Sr2HgI4 (R-3m)

Sr2HgI4 was built from Ca2HgI4 (R-3m) by replacing Ca by Sr.

Method
The geometry is from r2SCAN+rVV10 (our DFT code, 500 eV cutoff) under symmetry constraints. Single-point runs followed with the hybrid HSE06 (VASP). Values from rVV10 (our DFT code) follow a separate relaxation.

Computing times, on virtual CPUs of a shared AMD EPYC server
Method | k-points | One run
r2SCAN+rVV10 (our DFT code) | 6×6×6 | 58 s on 1 CPU
r2SCAN+rVV10 (VASP) | 6×6×6 | not given
rVV10 (our DFT code) | 6×6×6 | 41 s on 1 CPU
r2SCAN (VASP) | 6×6×6 | not given
HSE06 (VASP) | 3×3×3 | not given
DD-r2SCANH (our DFT code) | 3×3×3 | 42 s on 2 CPUs
One run is the wall time to compute the 7-atom cell from scratch, at fixed geometry with those k-points, plus any analysis of its bands, orbitals and charges, which differs between methods. One run of DD-r2SCANH (our DFT code) leaves out the run for its permittivity.

A machine-learned potential finds that this structure, once disturbed, distorts and gains at least 6 meV per atom. Spin-orbit coupling is left out of the properties listed below, though the crystal holds Hg and I. The formation energy's elemental references include the I2 molecule.

Structure
The crystal is trigonal (R-3m). Its primitive cell in extended XYZ format, in Å:
7
Lattice="-2.359 4.0859 0 2.359 4.0859 0 -2.359 -1.362 -16.3548" pbc="T T T"
Sr -2.359 1.362 -11.678
Sr 0 5.448 -4.677
I 0 2.724 -9.856
I -2.359 4.086 -6.499
I 0 2.724 -2.853
I -2.359 4.086 -13.502
Hg 0 0 0

Sr has 6 I at 3.28 Å; Hg has 6 I at 3.94 Å.

Properties
Property | r2SCAN+rVV10 | HSE06 | rVV10
Band gap (eV) | 3.61 | 4.08 | 2.99
Formation energy (eV/atom) | −1.825 | n/a | −1.721
Volume per atom (Å³) | 45.04 | n/a | 44.67
Bulk modulus (GPa) | n/a | n/a | 13
Harmonic-mean electron mass (m_e) | 0.821 | n/a | n/a
Harmonic-mean hole mass (m_e) | 0.95 | n/a | 0.69

In r2SCAN+rVV10 the gap is indirect; the valence edge is mainly I p and Hg s; the conduction edge is mainly Sr d. VdW-DF2 in the program VASP disagrees on the volume per atom, giving 50.11 Å³. Local-orbital LDA in the program SIESTA disagrees on the volume per atom, giving 39.90 Å³.

Stability
At 0 K, r2SCAN+rVV10 finds no imaginary vibration at the zone centre.